Crystal record: Ir2Hg5 (C2/m)

This crystal was built from Pt2Ag5 (C2/m) by replacing Pt by Ir, then replacing Ag by Hg.

Method
The geometry is from r2SCAN (our DFT code, 500 eV cutoff) under symmetry constraints. Values from the hybrid HSE06 (our DFT code), PBEsol (our DFT code) and r2SCAN+SOC (our DFT code) follow a separate relaxation.

Computing times, on virtual CPUs of a shared AMD EPYC server
Method | k-points | One run
r2SCAN (our DFT code) | 10×10×6 | 1.8 min on 2 CPUs
PBEsol (our DFT code) | 10×10×6 | 1.7 min on 1 CPU
r2SCAN+SOC (our DFT code) | 10×10×6 | 81 s on 6 CPUs
HSE06 (our DFT code) | 8×8×5 | 64 s on 8 CPUs
HISS (our DFT code) | 8×8×5 | 80 s on 8 CPUs
One run is the wall time to compute the 7-atom cell from scratch, at fixed geometry with those k-points, plus any analysis of its bands, orbitals and charges, which differs between methods.

An atom moved by 1.2 Å as the cell relaxed, so its bonds may not be those that it was built with. The cell's proportions changed by 68% as it relaxed. HSE06 tends to make a metal's bands too wide and its moments too large, so a GGA is often nearer to measurement. The density of states is a broadened average over interpolated bands, and can be 20% or more from the value at the Fermi level itself.

Structure
The crystal is monoclinic (C2/m). Its primitive cell in POSCAR format:
Ir2Hg5
1.0
6.5836 -2.274 -0.0754
6.5836 2.274 -0.0754
-1.2367 0 5.2342
Hg Ir
5 2
Direct
0 0 0
0.1758 0.1758 0.4583
0.8242 0.8242 0.5417
0.4167 0.4167 0.2776
0.5833 0.5833 0.7224
0.2053 0.2053 0.9761
0.7947 0.7947 0.0239

Properties
Property | r2SCAN | HSE06 | PBEsol | r2SCAN+SOC
Formation energy (eV/atom) | 0.270 | 0.253 | 0.277 | 0.215
Volume per atom (Å³) | 22.33 | 22.29 | 21.70 | 22.09
Bulk modulus (GPa) | n/a | 90 | 99 | n/a
Density of states at E_F (states/eV per atom) | 0.55 | 0.34 | 0.62 | 0.55
Shear modulus (GPa) | n/a | 25 | 24 | n/a
Debye temperature from elasticity (K) | n/a | 156 | 152 | n/a

It has no band gap in r2SCAN, and the states at the Fermi level are mainly Ir d. It has none in HSE06 or HISS either. Local-orbital BLYP in the program SIESTA has no result, as it relaxes the crystal to another structure.

Stability
At 0 K, r2SCAN finds no imaginary vibration at the zone centre. In r2SCAN it is unstable against its elements.